Relaxed structures: CuMnO2

In CuMnO2, every Mn atom was replaced by Mg or Co. Each began in the structure of CuMnO2, and the atoms and the lattice relaxed within its symmetry.

CuMgO2 (P4/mmm), held on the lattice of CuMnO2, spin-polarized, relaxed in PBE (VASP):
{"group": "P4/mmm", "cell": {"a": 2.907, "c": 4.984}, "sites": [["Cu", "1a", 0, 0, 0], ["Mg", "1d", 0.5, 0.5, 0.5], ["O", "1b", 0, 0, 0.5], ["O", "1c", 0.5, 0.5, 0]]}
